BeHgSi2N4 (C222)

This crystal was built from BeCN2 (I-4m2) by replacing 50% of the Be by Mg in an ordered pattern, then replacing Mg by Hg, then replacing C by Si.

Method
The geometry is from r2SCAN (VASP, 520 eV cutoff) under symmetry constraints. Single-point runs followed with the hybrid HSE06 (VASP). Values from PBEsol (VASP) and the machine-learned potential PET-MAD-S 1.6 follow a separate relaxation.

Computing times, on virtual CPUs of a shared AMD EPYC server
Method | k-points | One run
r2SCAN (VASP) | 9×9×7 | 4.9 min on 2 CPUs
PBEsol (VASP) | 9×9×7 | 3.8 min on 1 CPU
mBEEF (VASP) | 9×9×7 | 2.7 min on 4 CPUs
HSE06 (VASP) | 8×8×6 | 28 min on 16 CPUs
PET-MAD-S 1.6 | n/a | under 1 s on 1 CPU
One run is the wall time to compute the 8-atom cell from scratch, at fixed geometry with those k-points, plus any analysis of its bands, orbitals and charges, which differs between methods. HSE06 (VASP) takes its exact exchange from every second k-point along each axis.

A machine-learned potential finds that this structure, once disturbed, distorts and gains at least 654 meV per atom. HSE06 tends to make a metal's bands too wide and its moments too large, so a GGA is often nearer to measurement. The density of states is a broadened average over interpolated bands, and can be 20% or more from the value at the Fermi level itself.

Structure
The crystal is orthorhombic (C222). Its primitive cell in fractional coordinates:
a, b, c = 5.694, 5.694, 4.924 Å; α, β, γ = 90°, 90°, 129.97°
Hg 0 0 0
Be 0.5 0.5 0.5
Si 0 0.5 0.3341
Si 0.5 0 0.6659
N 0.7961 0.5999 0.2898
N 0.4001 0.2039 0.7102
N 0.2039 0.4001 0.2898
N 0.5999 0.7961 0.7102

Stability
At 0 K, PET-MAD-S 1.6 finds it unstable against strain. In r2SCAN it is unstable against its elements.

Properties
Method | Formation energy (eV/atom) | Volume per atom (Å³) | Density of states at E_F (states/eV per atom)
r2SCAN | 0.316 | 15.29 | 0.17
HSE06 | n/a | n/a | 0.09
PBEsol | 0.313 | 14.88 | 0.22
PET-MAD-S 1.6 | 0.316 | 15.14 | n/a

It has no band gap in r2SCAN, and the states at the Fermi level are mainly N p. It has none in HSE06 either.